Computed properties of OsRuAl4 (C2/m)

The starting structure is that of OsAl2 (I4/mmm), with half of the Os replaced by Ru in one ordered arrangement.

Method
Structure relaxed by PBEsol in the program VASP. Also run on that structure: the hybrid HSE06 (VASP) and MS2 (VASP). Relaxed separately: the machine-learned potential PET-MAD-S 1.6+D3(BJ).

Computing times, on virtual CPUs of a shared server
Method | k-points | One run
PBEsol (VASP) | 9×9×5 | 1.8 min on 1 CPU
MS2 (VASP) | 9×9×5 | 4.7 min on 1 CPU
HSE06 (VASP) | 5×5×3 | 6.4 min on 4 CPUs
PET-MAD-S 1.6+D3(BJ) | n/a | under 1 s on 1 CPU
One run is the wall time to compute the 6-atom cell from scratch, at fixed geometry with those k-points, plus any analysis of its bands, orbitals and charges, which differs between methods.

The HSE06 k-mesh misses a band edge, which was reached by a step of 0.24 eV along the PBEsol bands. Spin-orbit coupling is left out of the properties listed below, though the crystal holds Os.

Properties
Property | Method and value
Band gap (eV) | PBEsol gives 0.02, HSE06 gives 0.78, MS2 gives 0.20
Formation energy (eV/atom) | PBEsol gives −0.607, PET-MAD-S 1.6+D3(BJ) gives −0.690
Volume per atom (Å³) | PBEsol gives 13.73, PET-MAD-S 1.6+D3(BJ) gives 13.61
Bulk modulus (GPa) | PBEsol gives 191, PET-MAD-S 1.6+D3(BJ) gives 170
Shear modulus (GPa) | PBEsol gives 141, PET-MAD-S 1.6+D3(BJ) gives 129
Debye temperature from elasticity (K) | PBEsol gives 575, PET-MAD-S 1.6+D3(BJ) gives 548
Highest TO phonon at Γ (cm⁻¹) | PBEsol gives 460, PET-MAD-S 1.6+D3(BJ) gives 465

Stability
At 0 K, PBEsol finds no imaginary vibration at the zone centre.

Structure
The crystal is monoclinic (C2/m). Its primitive cell in fractional coordinates:
a, b, c = 4.731, 4.731, 6.277 Å; α, β, γ = 109.36°, 109.36°, 38.78°
Al 0.3387 0.3387 0.1708
Al 0.6594 0.6594 0.3312
Al 0.3406 0.3406 0.6688
Al 0.6613 0.6613 0.8292
Ru 0 0 0.5
Os 0 0 0